Relaxed structures from a DFT study of B on O's site in ZnO (P63mc)

They can include metastable forms and reference structures, such as a clean host or a free molecule. Learned potentials proposed many of the starting structures, and made any amorphous part.

A periodic cell (BO35Zn36, charge -3), relaxed in r2SCAN:
72
Lattice="9.7064 0 0 4.8532 8.406 0 0 0 10.4233" pbc="T T T"
Zn 3.173 1.87 0.028
Zn 6.506 1.859 0.027
Zn 9.632 1.998 0.047
Zn 8.117 4.689 0.008
Zn 9.693 7.486 0.014
Zn 6.443 7.596 0.047
Zn 12.945 7.557 0.008
Zn 4.877 4.692 0.054
O 11.429 4.736 1.942
O 6.385 1.824 1.986
B 9.669 1.77 2.029
O 3.307 1.868 1.987
O 4.933 4.676 2.018
O 8.152 4.69 1.974
O 12.877 7.336 1.959
O 6.519 7.484 2.008
O 9.689 7.45 1.988
Zn 9.857 3.689 2.502
Zn 8.059 0.829 2.583
Zn 4.831 0.891 2.638
Zn 3.286 3.732 2.575
Zn 6.573 3.683 2.569
Zn 8.073 6.517 2.625
Zn 11.274 6.526 2.644
Zn 4.871 6.589 2.578
Zn 1.635 0.997 2.729
O 4.853 0.907 4.612
O 3.278 3.743 4.572
O 6.485 3.728 4.564
O 9.733 3.783 4.563
O 4.867 6.53 4.576
O 8.101 6.527 4.606
O 11.307 6.516 4.614
O 1.74 0.883 4.738
O 7.991 0.854 4.653
Zn 9.698 1.826 4.918
Zn 6.458 1.875 5.207
Zn 8.111 4.648 5.181
Zn 11.353 4.639 5.202
Zn 4.892 4.675 5.202
Zn 12.948 7.42 5.222
Zn 3.292 1.903 5.263
Zn 6.48 7.431 5.253
Zn 9.704 7.458 5.254
O 9.686 1.877 7.004
O 3.251 1.893 7.231
O 6.43 1.891 7.182
O 4.861 4.679 7.187
O 8.056 4.693 7.16
O 11.356 4.676 7.175
O 12.942 7.434 7.195
O 6.456 7.464 7.226
O 9.696 7.475 7.226
Zn 8.096 0.946 7.695
Zn 1.563 0.973 7.743
Zn 9.695 3.715 7.681
Zn 6.473 3.739 7.84
Zn 11.316 6.53 7.835
Zn 4.849 0.938 7.863
Zn 3.248 3.751 7.851
Zn 4.849 6.535 7.867
Zn 8.07 6.535 7.853
O 8.046 0.946 9.639
O 9.703 3.84 9.623
O 1.572 1.004 9.703
O 4.832 0.955 9.824
O 6.479 3.747 9.808
O 3.255 3.762 9.82
O 4.855 6.56 9.833
O 8.049 6.582 9.817
O 11.319 6.571 9.796
Zn 11.304 4.682 10.406

A periodic cell (BO35Zn36, charge -3, atomic moments summing to 1.4 μB), relaxed in r2SCAN:
72
Lattice="9.7064 0 0 4.8532 8.406 0 0 0 10.4233" pbc="T T T"
Zn 3.186 1.852 0.03
Zn 6.535 1.859 0.023
Zn 4.857 4.673 0.043
Zn 9.714 7.483 0.01
Zn 12.963 7.541 0.003
O 8.034 4.75 1.948
O 3.238 1.81 2.007
O 6.466 1.822 2
B 9.718 1.861 1.979
O 4.834 4.627 2.011
O 11.327 4.718 1.97
O 6.506 7.374 1.954
O 12.912 7.422 1.972
O 9.717 7.48 1.986
Zn 9.648 3.762 2.548
Zn 4.853 0.929 2.63
Zn 3.18 3.689 2.581
Zn 6.499 3.707 2.575
Zn 4.851 6.529 2.575
Zn 11.313 6.54 2.626
Zn 8.114 6.553 2.632
Zn 1.569 0.822 2.66
Zn 8.114 0.875 2.701
O 4.865 0.931 4.603
O 3.244 3.733 4.566
O 6.467 3.736 4.565
O 9.714 3.828 4.594
O 4.855 6.523 4.568
O 8.114 6.553 4.604
O 11.327 6.554 4.597
O 1.708 0.88 4.673
O 8.02 0.888 4.699
Zn 9.726 1.882 4.97
Zn 3.268 1.885 5.238
Zn 4.855 4.664 5.206
Zn 8.075 4.678 5.2
Zn 11.351 4.684 5.197
Zn 6.471 7.429 5.239
Zn 6.454 1.893 5.25
Zn 12.959 7.434 5.254
Zn 9.725 7.484 5.255
O 9.714 1.883 7.025
O 3.27 1.889 7.206
O 6.454 1.885 7.217
O 4.855 4.67 7.188
O 8.058 4.689 7.169
O 11.364 4.691 7.169
O 6.467 7.447 7.204
O 9.716 7.485 7.226
O 12.954 7.454 7.219
Zn 1.599 0.953 7.703
Zn 8.125 0.959 7.726
Zn 9.71 3.731 7.681
Zn 3.24 3.742 7.85
Zn 6.471 3.744 7.847
Zn 8.092 6.539 7.839
Zn 11.33 6.537 7.846
Zn 4.856 0.942 7.876
Zn 4.858 6.527 7.854
O 9.709 3.826 9.621
O 1.64 0.944 9.653
O 8.1 0.952 9.682
O 4.861 0.96 9.844
O 3.235 3.738 9.824
O 6.473 3.741 9.818
O 4.856 6.536 9.822
O 8.089 6.567 9.799
O 11.342 6.562 9.811
Zn 9.736 1.955 10.413
Zn 8.123 4.679 10.409
Zn 11.294 4.671 10.42
Zn 6.467 7.542 10.417

A periodic cell (BO35Zn36, charge -1), relaxed in r2SCAN:
72
Lattice="9.7064 0 0 4.8532 8.406 0 0 0 10.4233" pbc="T T T"
Zn 3.242 1.857 0.026
Zn 6.574 1.875 0.042
Zn 4.863 4.672 0.017
Zn 11.326 4.699 0.014
Zn 13.003 7.559 0.036
B 9.696 1.89 1.91
O 7.977 4.773 1.94
O 6.485 7.312 1.933
O 3.185 1.789 2.01
O 6.518 1.815 2.024
O 4.792 4.597 1.988
O 11.267 4.7 1.995
O 9.722 7.492 1.973
O 12.928 7.483 2.013
Zn 1.511 0.745 2.548
Zn 9.545 3.772 2.535
Zn 4.859 0.946 2.61
Zn 3.142 3.68 2.582
Zn 6.46 3.709 2.585
Zn 4.826 6.484 2.576
Zn 8.127 6.569 2.625
Zn 11.322 6.554 2.618
Zn 8.167 0.917 2.821
O 1.651 0.898 4.559
O 4.862 0.935 4.587
O 3.231 3.733 4.562
O 6.46 3.731 4.574
O 9.703 3.797 4.57
O 4.848 6.515 4.566
O 8.12 6.559 4.595
O 11.331 6.555 4.593
O 8.037 0.897 4.773
Zn 9.724 1.89 5.095
Zn 3.237 1.866 5.179
Zn 4.845 4.654 5.208
Zn 8.067 4.682 5.191
Zn 11.334 4.682 5.185
Zn 6.467 7.443 5.188
Zn 9.732 7.489 5.248
Zn 6.439 1.891 5.266
Zn 12.959 7.423 5.272
O 9.745 1.898 7.099
O 3.284 1.887 7.153
O 6.481 1.88 7.237
O 4.856 4.667 7.188
O 8.06 4.691 7.159
O 11.368 4.706 7.159
O 6.471 7.445 7.153
O 9.729 7.492 7.22
O 12.965 7.474 7.239
Zn 1.644 0.931 7.693
Zn 9.714 3.771 7.696
Zn 8.145 0.966 7.784
Zn 3.233 3.733 7.833
Zn 6.473 3.747 7.842
Zn 4.869 6.528 7.839
Zn 8.097 6.548 7.806
Zn 4.862 0.953 7.867
Zn 11.34 6.545 7.855
O 1.727 0.908 9.632
O 9.739 3.856 9.634
O 4.914 0.975 9.84
O 8.198 1 9.766
O 3.237 3.736 9.809
O 6.486 3.745 9.813
O 4.869 6.539 9.809
O 8.126 6.564 9.77
O 11.385 6.587 9.825
Zn 9.899 1.987 10.35
Zn 8.127 4.685 10.403
Zn 6.499 7.503 10.398
Zn 9.736 7.492 10.417

A periodic cell (BO35Zn36, charge -1, atomic moments summing to 1.4 μB), relaxed in r2SCAN:
72
Lattice="9.7064 0 0 4.8532 8.406 0 0 0 10.4233" pbc="T T T"
Zn 3.19 1.87 0.037
Zn 6.516 1.871 0.035
Zn 4.867 4.68 0.032
Zn 9.716 7.494 0.004
Zn 6.459 7.559 0.013
O 3.224 1.805 2.012
O 6.48 1.804 2.011
B 9.714 1.819 1.964
O 4.856 4.613 2.001
O 8.056 4.724 1.954
O 11.362 4.713 1.955
O 6.501 7.39 1.974
O 12.923 7.388 1.966
O 9.714 7.468 1.98
Zn 9.706 3.768 2.474
Zn 4.847 0.921 2.622
Zn 3.207 3.684 2.587
Zn 6.508 3.688 2.582
Zn 4.861 6.505 2.587
Zn 8.11 6.542 2.629
Zn 11.309 6.534 2.622
Zn 1.575 0.824 2.709
Zn 8.112 0.819 2.688
O 9.713 3.772 4.522
O 4.86 0.928 4.599
O 3.246 3.725 4.572
O 6.472 3.726 4.569
O 4.861 6.518 4.579
O 8.11 6.542 4.603
O 11.322 6.537 4.595
O 1.694 0.883 4.697
O 8.038 0.883 4.677
Zn 9.719 1.863 5.052
Zn 6.461 1.876 5.233
Zn 4.86 4.656 5.205
Zn 8.095 4.659 5.175
Zn 11.332 4.657 5.178
Zn 12.955 7.425 5.247
Zn 9.72 7.479 5.245
Zn 3.268 1.88 5.25
Zn 6.474 7.426 5.253
O 9.702 1.895 7.074
O 8.057 4.693 7.15
O 3.254 1.88 7.22
O 6.452 1.881 7.205
O 4.856 4.669 7.187
O 11.359 4.689 7.151
O 6.461 7.462 7.218
O 9.708 7.482 7.217
O 12.951 7.46 7.213
Zn 9.707 3.758 7.692
Zn 1.589 0.955 7.753
Zn 8.107 0.953 7.752
Zn 3.238 3.741 7.839
Zn 6.472 3.74 7.837
Zn 4.852 6.527 7.848
Zn 8.085 6.54 7.833
Zn 11.324 6.537 7.831
Zn 4.854 0.94 7.867
O 9.712 3.888 9.632
O 1.592 0.989 9.717
O 8.101 0.972 9.712
O 4.853 0.972 9.837
O 3.245 3.748 9.811
O 6.483 3.747 9.808
O 4.864 6.546 9.817
O 8.078 6.598 9.796
O 11.345 6.586 9.795
Zn 9.69 2.042 10.382
Zn 8.103 4.717 10.41
Zn 11.329 4.705 10.407
Zn 12.97 7.543 10.422

A periodic cell (BO35Zn36, charge +1), relaxed in r2SCAN:
72
Lattice="9.7064 0 0 4.8532 8.406 0 0 0 10.4233" pbc="T T T"
Zn 6.438 1.868 0.012
Zn 6.48 7.437 0.032
Zn 12.938 7.429 0.041
Zn 9.675 1.77 0.184
O 11.386 4.752 1.79
O 8.152 4.651 1.908
O 9.702 7.504 1.95
O 6.51 1.838 1.988
O 3.151 1.88 1.964
O 4.897 4.651 1.963
O 6.494 7.509 2.026
O 12.955 7.466 2.005
Zn 1.338 1.065 2.233
Zn 9.801 3.655 2.276
Zn 8.291 1.004 2.394
Zn 4.808 0.966 2.543
Zn 3.21 3.777 2.535
Zn 8.116 6.522 2.54
Zn 11.305 6.545 2.546
Zn 6.531 3.723 2.551
Zn 4.875 6.526 2.551
B 10.336 2.844 4.046
O 1.298 1.645 4.339
O 8.026 0.879 4.436
O 4.739 0.938 4.535
O 6.531 3.717 4.543
O 3.246 3.812 4.536
O 4.85 6.542 4.546
O 8.119 6.452 4.54
O 11.253 6.512 4.539
Zn 6.407 1.827 5.11
O 9.811 3.522 5.136
Zn 12.883 7.419 5.113
Zn 3.194 1.943 5.151
Zn 4.903 4.637 5.153
Zn 8.13 4.602 5.237
Zn 9.675 7.492 5.186
Zn 11.452 4.774 5.348
Zn 6.499 7.121 5.279
Zn 9.373 1.443 5.625
O 6.462 1.834 7.098
O 3.191 1.852 7.106
O 4.88 4.673 7.126
O 9.683 7.472 7.148
O 12.945 7.467 7.099
O 8.11 4.644 7.207
O 6.476 7.46 7.155
O 11.345 4.676 7.28
O 9.662 1.734 7.432
Zn 4.823 0.936 7.767
Zn 3.284 3.712 7.784
Zn 6.471 3.696 7.778
Zn 9.724 3.67 7.837
Zn 4.822 6.526 7.822
Zn 8.108 6.511 7.834
Zn 11.312 6.577 7.787
Zn 7.951 0.85 7.944
Zn 1.663 0.891 7.902
O 4.842 0.94 9.741
O 3.283 3.722 9.739
O 6.473 3.712 9.748
O 11.321 6.572 9.741
O 1.629 0.902 9.839
O 9.723 3.632 9.827
O 4.857 6.533 9.784
O 8.094 6.524 9.791
O 8.046 0.896 9.858
Zn 8.102 4.635 10.346
Zn 11.353 4.68 10.264
Zn 3.243 1.878 10.409
Zn 4.878 4.661 10.408
Zn 9.712 7.485 10.403

A periodic cell (BO35Zn36, charge +3), relaxed in r2SCAN:
72
Lattice="9.7064 0 0 4.8532 8.406 0 0 0 10.4233" pbc="T T T"
Zn 6.433 1.909 0.028
Zn 12.951 7.444 0.056
O 3.281 1.927 1.931
O 8.125 4.626 1.928
O 4.877 4.696 1.944
O 11.323 4.685 1.921
O 9.713 7.49 1.944
O 6.502 1.893 2.001
Zn 9.725 3.554 2.049
O 6.491 7.461 1.981
O 12.967 7.539 2.028
Zn 1.767 0.884 2.38
Zn 8.152 6.488 2.548
Zn 4.87 0.935 2.562
Zn 3.251 3.794 2.553
Zn 6.474 3.77 2.584
Zn 4.853 6.537 2.579
Zn 11.312 6.537 2.564
Zn 8.03 0.949 2.677
B 10.243 2.501 3.809
O 1.322 1.475 4.287
O 4.738 0.923 4.538
O 3.22 3.774 4.532
O 8.116 6.458 4.532
O 11.273 6.506 4.542
O 8.021 0.903 4.634
O 6.479 3.716 4.56
O 4.834 6.542 4.554
O 9.775 3.448 4.691
Zn 3.221 1.944 5.19
Zn 6.343 1.858 5.192
Zn 4.853 4.646 5.18
Zn 8.102 4.594 5.173
Zn 12.89 7.392 5.197
Zn 9.691 7.476 5.194
Zn 11.394 4.718 5.265
Zn 6.488 7.119 5.273
Zn 9.337 1.61 5.777
O 3.198 1.863 7.13
O 8.119 4.635 7.139
O 4.861 4.684 7.143
O 6.457 1.857 7.155
O 11.311 4.664 7.202
O 6.47 7.465 7.153
O 9.701 7.47 7.152
O 12.938 7.472 7.163
O 9.682 1.826 7.587
Zn 4.823 0.925 7.779
Zn 3.257 3.737 7.776
Zn 6.46 3.729 7.772
Zn 4.825 6.526 7.827
Zn 8.113 6.51 7.784
Zn 11.307 6.546 7.809
Zn 1.718 0.863 7.881
Zn 9.712 3.817 7.902
Zn 7.881 0.822 7.97
O 4.877 0.943 9.746
O 6.475 3.735 9.741
O 3.272 3.756 9.736
O 8.113 6.549 9.747
O 4.855 6.56 9.788
O 11.345 6.575 9.771
O 1.677 0.914 9.879
O 8.053 0.924 9.911
O 9.727 3.747 9.941
Zn 9.717 1.83 9.998
Zn 3.313 1.92 10.376
Zn 4.88 4.684 10.394
Zn 8.03 4.711 10.373
Zn 11.421 4.73 10.366
Zn 6.494 7.416 10.407
Zn 9.725 7.492 10.395

A periodic cell (BO35Zn36, charge -2, atomic moments summing to 0.7 μB), relaxed in r2SCAN:
72
Lattice="9.7064 0 0 4.8532 8.406 0 0 0 10.4233" pbc="T T T"
Zn 3.189 1.86 0.036
Zn 6.53 1.864 0.025
Zn 4.861 4.68 0.042
Zn 9.711 7.486 0.013
Zn 12.966 7.549 0.006
Zn 6.463 7.554 0.01
O 3.238 1.815 2.01
O 6.463 1.822 2
B 9.716 1.837 1.963
O 4.842 4.627 2.01
O 8.049 4.735 1.95
O 11.329 4.71 1.966
O 6.508 7.378 1.968
O 12.907 7.418 1.975
O 9.714 7.475 1.988
Zn 9.665 3.743 2.538
Zn 4.85 0.927 2.625
Zn 3.188 3.692 2.581
Zn 6.505 3.704 2.577
Zn 4.851 6.529 2.574
Zn 8.113 6.542 2.631
Zn 11.309 6.533 2.623
Zn 1.57 0.829 2.672
Zn 8.11 0.87 2.696
O 4.864 0.93 4.601
O 3.248 3.733 4.57
O 6.471 3.737 4.569
O 9.721 3.809 4.584
O 4.857 6.522 4.571
O 8.117 6.548 4.605
O 11.326 6.548 4.596
O 1.705 0.881 4.676
O 8.021 0.884 4.694
Zn 9.72 1.871 4.998
Zn 3.268 1.884 5.237
Zn 6.457 1.891 5.243
Zn 4.859 4.664 5.204
Zn 8.088 4.671 5.194
Zn 11.348 4.677 5.198
Zn 6.474 7.428 5.236
Zn 12.957 7.431 5.25
Zn 9.725 7.483 5.25
O 9.71 1.88 7.041
O 3.268 1.887 7.205
O 6.449 1.886 7.211
O 4.855 4.671 7.186
O 8.056 4.691 7.165
O 11.364 4.691 7.17
O 6.464 7.446 7.201
O 9.712 7.484 7.223
O 12.952 7.452 7.215
Zn 1.599 0.949 7.717
Zn 8.115 0.955 7.732
Zn 9.708 3.734 7.678
Zn 3.24 3.74 7.847
Zn 6.47 3.743 7.842
Zn 8.088 6.54 7.839
Zn 11.327 6.538 7.843
Zn 4.854 0.942 7.874
Zn 4.856 6.529 7.854
O 9.709 3.839 9.617
O 1.638 0.956 9.665
O 8.096 0.961 9.686
O 4.859 0.963 9.841
O 3.238 3.746 9.819
O 6.473 3.745 9.812
O 4.858 6.543 9.821
O 8.084 6.574 9.8
O 11.341 6.572 9.807
Zn 9.732 1.978 10.403
Zn 8.119 4.685 10.411
Zn 11.298 4.681 10.416

A periodic cell (BO35Zn36, atomic moments summing to 2.1 μB), relaxed in r2SCAN:
72
Lattice="9.7064 0 0 4.8532 8.406 0 0 0 10.4233" pbc="T T T"
Zn 4.876 4.687 0.006
Zn 9.726 7.485 -0.001
O 3.267 1.863 1.969
O 6.442 1.858 1.969
B 9.702 1.853 1.967
O 4.862 4.672 1.979
O 8.091 4.688 1.97
O 11.34 4.692 1.967
O 12.92 7.445 1.972
O 6.494 7.458 1.974
O 9.708 7.468 1.977
Zn 1.691 0.902 2.646
Zn 4.851 0.916 2.618
Zn 8.016 0.888 2.638
Zn 3.239 3.734 2.594
Zn 6.483 3.729 2.592
Zn 9.718 3.805 2.638
Zn 4.857 6.548 2.591
Zn 8.097 6.536 2.619
Zn 11.312 6.535 2.62
O 1.67 0.925 4.617
O 4.868 0.937 4.585
O 8.068 0.922 4.612
O 3.256 3.748 4.569
O 6.485 3.746 4.569
O 9.725 3.778 4.608
O 4.87 6.546 4.568
O 8.111 6.549 4.588
O 11.335 6.548 4.587
Zn 9.722 1.873 5.133
Zn 3.273 1.895 5.223
Zn 6.47 1.893 5.22
Zn 4.874 4.683 5.205
Zn 8.088 4.686 5.218
Zn 11.364 4.687 5.221
Zn 6.486 7.46 5.218
Zn 9.725 7.482 5.23
Zn 12.963 7.459 5.218
O 9.705 1.866 7.129
O 3.248 1.878 7.19
O 6.458 1.877 7.188
O 4.856 4.672 7.182
O 8.076 4.676 7.186
O 11.34 4.675 7.189
O 6.47 7.457 7.186
O 9.707 7.471 7.201
O 12.945 7.455 7.186
Zn 1.616 0.931 7.757
Zn 4.852 0.931 7.833
Zn 8.086 0.929 7.756
Zn 3.243 3.739 7.83
Zn 6.465 3.737 7.831
Zn 9.706 3.733 7.755
Zn 4.853 6.532 7.834
Zn 8.087 6.536 7.833
Zn 11.324 6.537 7.833
O 1.643 0.944 9.729
O 8.094 0.94 9.727
O 9.726 3.766 9.725
O 4.87 0.947 9.802
O 3.256 3.749 9.802
O 6.492 3.748 9.802
O 4.872 6.555 9.805
O 8.104 6.552 9.802
O 11.343 6.552 9.801
Zn 9.722 1.888 10.314
Zn 3.241 1.876 10.411
Zn 6.501 1.876 10.413
Zn 8.122 4.68 10.417
Zn 11.335 4.679 10.411
Zn 6.491 7.504 10.421
Zn 12.962 7.5 10.417

A periodic cell (BO35Zn36, charge +2, atomic moments summing to 0.7 μB), relaxed in r2SCAN:
72
Lattice="9.7064 0 0 4.8532 8.406 0 0 0 10.4233" pbc="T T T"
Zn 9.709 1.779 0.041
Zn 6.437 1.884 0.009
Zn 6.494 7.421 0.008
Zn 12.946 7.43 0.041
O 8.162 4.622 1.945
O 11.348 4.696 1.872
O 9.706 7.487 1.945
O 3.189 1.89 1.956
O 6.486 1.855 1.986
O 4.896 4.672 1.96
O 6.488 7.517 2.005
O 12.952 7.479 2.01
Zn 9.773 3.53 2.095
Zn 1.437 1.041 2.233
Zn 8.155 0.966 2.491
Zn 3.243 3.775 2.546
Zn 8.123 6.515 2.543
Zn 4.812 0.938 2.554
Zn 6.511 3.733 2.567
Zn 4.872 6.536 2.563
Zn 11.298 6.525 2.555
B 10.359 2.69 3.946
O 1.337 1.56 4.336
O 4.753 0.932 4.541
O 8.034 0.892 4.497
O 3.242 3.792 4.54
O 8.116 6.464 4.535
O 11.27 6.513 4.542
O 6.51 3.719 4.552
O 4.847 6.547 4.551
O 9.812 3.54 4.861
Zn 6.395 1.842 5.147
Zn 3.232 1.946 5.19
Zn 4.886 4.647 5.173
Zn 8.117 4.609 5.203
Zn 12.89 7.412 5.154
Zn 9.685 7.484 5.19
Zn 11.452 4.762 5.329
Zn 6.498 7.129 5.279
Zn 9.372 1.489 5.669
O 6.477 1.844 7.125
O 3.203 1.855 7.133
O 4.876 4.676 7.141
O 12.946 7.479 7.133
O 8.133 4.639 7.169
O 6.479 7.46 7.159
O 9.697 7.467 7.152
O 11.333 4.664 7.255
O 9.684 1.787 7.46
Zn 4.839 0.929 7.771
Zn 3.278 3.721 7.796
Zn 6.48 3.713 7.774
Zn 4.825 6.527 7.826
Zn 8.118 6.509 7.822
Zn 11.317 6.564 7.803
Zn 1.681 0.882 7.895
Zn 9.725 3.722 7.89
Zn 7.956 0.858 7.962
O 4.859 0.938 9.742
O 6.481 3.724 9.747
O 1.65 0.902 9.849
O 3.286 3.731 9.754
O 4.861 6.543 9.786
O 8.11 6.527 9.782
O 11.335 6.562 9.761
O 8.062 0.909 9.888
O 9.731 3.679 9.889
Zn 11.393 4.695 10.321
Zn 3.275 1.886 10.401
Zn 4.886 4.673 10.405
Zn 8.074 4.667 10.377
Zn 9.725 7.488 10.4

A periodic cell (BO35Zn36, charge +3), relaxed in r2SCAN:
72
Lattice="9.7064 0 0 4.8532 8.406 0 0 0 10.4233" pbc="T T T"
Zn 6.465 1.834 0.041
Zn 8.09 4.667 0.046
Zn 11.391 4.67 0.035
Zn 12.96 7.388 0.037
Zn 9.733 1.823 0.12
O 3.204 1.819 1.904
O 9.738 7.427 1.885
O 6.47 7.484 1.902
O 6.537 1.81 2.041
O 4.873 4.631 1.957
O 8.16 4.606 2.042
O 11.297 4.602 2.019
O 12.966 7.499 2.022
Zn 1.464 0.995 2.234
Zn 8.305 1.013 2.362
Zn 9.733 3.472 2.36
Zn 4.834 0.874 2.487
Zn 3.253 3.682 2.548
Zn 6.49 3.709 2.55
Zn 4.883 6.506 2.547
Zn 8.104 6.545 2.488
Zn 11.33 6.509 2.57
O 1.384 1.036 4.434
O 4.701 0.862 4.484
B 9.883 1.725 4.522
O 3.233 3.686 4.527
O 4.874 6.516 4.528
O 8.055 6.688 4.484
O 8.643 1.07 4.555
O 9.83 3.141 4.564
O 6.484 3.718 4.574
O 11.347 6.489 4.561
Zn 3.106 1.851 5.147
Zn 11.315 4.583 5.146
Zn 12.985 7.473 5.133
Zn 6.395 7.556 5.146
Zn 6.02 1.962 5.186
Zn 4.767 4.688 5.184
Zn 7.753 5.01 5.204
Zn 9.751 7.432 5.188
Zn 8.384 2.643 6.07
O 3.231 1.814 7.105
O 6.603 1.875 7.052
O 8.126 4.512 7.063
O 4.867 4.628 7.146
O 11.312 4.625 7.11
O 9.728 7.433 7.149
O 6.482 7.452 7.105
O 12.953 7.456 7.096
O 9.626 1.888 7.36
Zn 1.583 0.919 7.783
Zn 4.85 0.891 7.77
Zn 3.229 3.692 7.768
Zn 4.853 6.509 7.769
Zn 8.099 6.534 7.775
Zn 11.358 6.49 7.763
Zn 6.417 3.729 7.899
Zn 8.11 0.762 7.99
Zn 9.846 3.754 8.018
O 4.893 0.917 9.723
O 3.244 3.714 9.737
O 4.854 6.5 9.738
O 8.103 6.482 9.726
O 11.364 6.496 9.74
O 1.601 0.92 9.769
O 6.497 3.698 9.824
O 8.107 0.894 9.917
O 9.729 3.703 9.941
Zn 3.259 1.845 10.331
Zn 6.478 7.429 10.332
Zn 9.739 7.433 10.335
Zn 4.849 4.644 10.401

A periodic cell (BO35Zn36, charge +2, atomic moments summing to 0.7 μB), relaxed in r2SCAN:
72
Lattice="9.7064 0 0 4.8532 8.406 0 0 0 10.4233" pbc="T T T"
Zn 8.097 4.675 0.004
Zn 9.661 1.879 0.05
O 11.688 4.637 1.841
O 2.626 2.328 1.892
B 11.379 3.314 1.917
O 5.045 4.711 1.897
O 6.514 1.829 1.973
O 8.167 4.621 1.989
O 9.717 7.391 1.957
O 12.93 7.444 1.98
O 6.502 7.542 1.971
Zn 1.228 0.915 2.622
Zn 8.219 0.918 2.553
Zn 9.421 3.294 2.638
Zn 6.567 3.697 2.622
Zn 8.07 6.507 2.618
Zn 11.338 6.485 2.608
Zn 4.896 6.572 2.574
Zn 5.182 0.697 2.72
Zn 3.737 3.863 2.895
O 1.541 0.924 4.546
O 8.027 0.891 4.54
O 4.829 6.507 4.545
O 4.814 0.904 4.575
O 6.435 3.696 4.58
O 9.631 3.664 4.556
O 8.051 6.518 4.578
O 11.281 6.475 4.556
O 3.239 3.709 4.691
Zn 3.173 1.791 5.219
Zn 11.24 4.614 5.204
Zn 8.056 4.66 5.221
Zn 9.669 7.417 5.242
Zn 12.914 7.431 5.192
Zn 6.441 7.461 5.21
Zn 6.453 1.844 5.261
Zn 9.629 1.812 5.273
Zn 4.905 4.702 5.306
O 3.188 1.821 7.189
O 6.438 1.838 7.219
O 9.659 1.841 7.217
O 11.274 4.647 7.181
O 4.856 4.667 7.234
O 8.065 4.656 7.186
O 6.442 7.462 7.179
O 9.667 7.462 7.198
O 12.92 7.455 7.161
Zn 3.218 3.712 7.713
Zn 1.562 0.905 7.831
Zn 4.817 0.914 7.826
Zn 8.052 0.893 7.839
Zn 6.466 3.709 7.831
Zn 9.656 3.705 7.814
Zn 4.824 6.543 7.826
Zn 8.047 6.518 7.818
Zn 11.297 6.534 7.757
O 3.264 3.751 9.707
O 8.08 0.947 9.827
O 1.555 0.956 9.832
O 4.803 0.951 9.84
O 6.499 3.725 9.799
O 9.722 3.723 9.814
O 8.071 6.53 9.8
O 4.845 6.559 9.798
O 11.309 6.598 9.753
Zn 11.355 4.728 10.139
Zn 3.191 1.902 10.282
Zn 4.877 4.679 10.336
Zn 6.445 1.874 10.404
Zn 6.468 7.474 10.414
Zn 9.675 7.472 10.395
Zn 12.94 7.474 10.419
